Relaxed structures: SnSeTe

A second layer was laid on a sheet of SnSeTe, in different stackings. The atoms and the in-plane lattice relaxed, and the threefold axis kept the layers from sliding.

A sheet of SnSeTe, relaxed in PBE+D3(BJ) (VASP):
3
Lattice="3.9372 0 0 -1.9686 3.4097 0 0 0 16.3698" pbc="T T F"
Te 0 0 6.492
Sn 1.969 1.137 8.347
Se 0 2.273 9.914

A sheet of SnSeTe, relaxed in revPBE+D3(BJ) (GPAW):
3
Lattice="3.9168 0 0 -1.9584 3.392 0 0 0 16.3698" pbc="T T F"
Te 0 0 6.49
Sn 1.958 1.131 8.347
Se 0 2.261 9.916

A sheet of SnSeTe, two layers, parallel, Te over Se, relaxed in PBE+D3(BJ) (VASP):
6
Lattice="3.9301 0 0 -1.965 3.4036 0 0 0 23.4896" pbc="T T F"
Te 1.965 1.135 6.476
Sn 0 2.269 8.329
Se 0 0 9.905
Te 0 0 13.58
Sn 1.965 1.135 15.447
Se 0 2.269 17.018

A sheet of SnSeTe, two layers, parallel, Te over Se, relaxed in revPBE+D3(BJ) (GPAW):
6
Lattice="3.904 0 0 -1.952 3.381 0 0 0 23.4896" pbc="T T F"
Te 1.952 1.127 6.525
Sn 0 2.254 8.384
Se 0 0 9.962
Te 0 0 13.524
Sn 1.952 1.127 15.393
Se 0 2.254 16.969

A sheet of SnSeTe, two layers, parallel, Te over Sn, relaxed in PBE+D3(BJ) (VASP):
6
Lattice="3.9262 0 0 -1.9631 3.4002 0 0 0 22.7896" pbc="T T F"
Te 1.963 1.133 6.49
Sn 0 2.267 8.372
Se 0 0 9.956
Te 0 2.267 12.83
Sn 0 0 14.718
Se 1.963 1.133 16.289

A sheet of SnSeTe, two layers, parallel, Te over Sn, relaxed in revPBE+D3(BJ) (GPAW):
6
Lattice="3.9038 0 0 -1.9519 3.3808 0 0 0 22.7896" pbc="T T F"
Te 1.952 1.127 6.548
Sn 0 2.254 8.429
Se 0 0 10.014
Te 0 2.254 12.776
Sn 0 0 14.657
Se 1.952 1.127 16.232

A sheet of SnSeTe, two layers, parallel, Te over Te, relaxed in PBE+D3(BJ) (VASP):
6
Lattice="3.9583 0 0 -1.9791 3.428 0 0 0 22.7896" pbc="T T F"
Te 1.979 1.143 6.607
Sn 0 2.285 8.435
Se 0 0 10.017
Te 1.979 1.143 12.783
Sn 0 2.285 14.624
Se 0 0 16.191

A sheet of SnSeTe, two layers, parallel, Te over Te, relaxed in revPBE+D3(BJ) (GPAW):
6
Lattice="3.9323 0 0 -1.9662 3.4055 0 0 0 22.7896" pbc="T T F"
Te 1.966 1.135 6.663
Sn 0 2.27 8.503
Se 0 0 10.084
Te 1.966 1.135 12.715
Sn 0 2.27 14.559
Se 0 0 16.131

A sheet of SnSeTe, two layers, turned 180°, Te over Se, relaxed in PBE+D3(BJ) (VASP):
6
Lattice="3.9244 0 0 -1.9622 3.3986 0 0 0 23.4896" pbc="T T F"
Te 1.962 1.133 6.44
Sn 0 2.266 8.306
Se 0 0 9.881
Te 0 0 13.603
Sn 0 2.266 15.477
Se 1.962 1.133 17.05

A sheet of SnSeTe, two layers, turned 180°, Te over Se, relaxed in revPBE+D3(BJ) (GPAW):
6
Lattice="3.8983 0 0 -1.9491 3.376 0 0 0 23.4896" pbc="T T F"
Te 1.949 1.125 6.498
Sn 0 2.251 8.368
Se 0 0 9.944
Te 0 0 13.538
Sn 0 2.251 15.415
Se 1.949 1.125 16.994
